Relaxed structures: TaSiC2

In TaSiC2 at 5 GPa, every Si atom was replaced by Ti, V or Sn. Each began in the structure of TaSiC2, and the atoms and the lattice relaxed at 5 GPa within its symmetry.

TaTiC2 (P63mc), at 5 GPa, relaxed in PBEsol:
{"group": "P6_3mc", "cell": {"a": 3.584, "c": 8.679}, "sites": [["C", "2a", 0, 0, 0.4666], ["C", "2b", "1/3", "2/3", 0.217], ["Ta", "2a", 0, 0, 0.2249], ["Ti", "2b", "1/3", "2/3", 0.4674]]}

TaVC2 (P63mc), at 5 GPa, relaxed in PBEsol:
{"group": "P6_3mc", "cell": {"a": 3.513, "c": 8.761}, "sites": [["C", "2a", 0, 0, 0.4698], ["C", "2b", "1/3", "2/3", 0.2342], ["Ta", "2a", 0, 0, 0.2176], ["V", "2b", "1/3", "2/3", 0.4544]]}

TaSnC2 (P63mc), at 5 GPa, relaxed in PBEsol:
{"group": "P6_3mc", "cell": {"a": 3.413, "c": 11.608}, "sites": [["C", "2a", 0, 0, 0.0078], ["C", "2b", "1/3", "2/3", 0.2439], ["Sn", "2b", "1/3", "2/3", 0.4387], ["Ta", "2a", 0, 0, 0.1856]]}
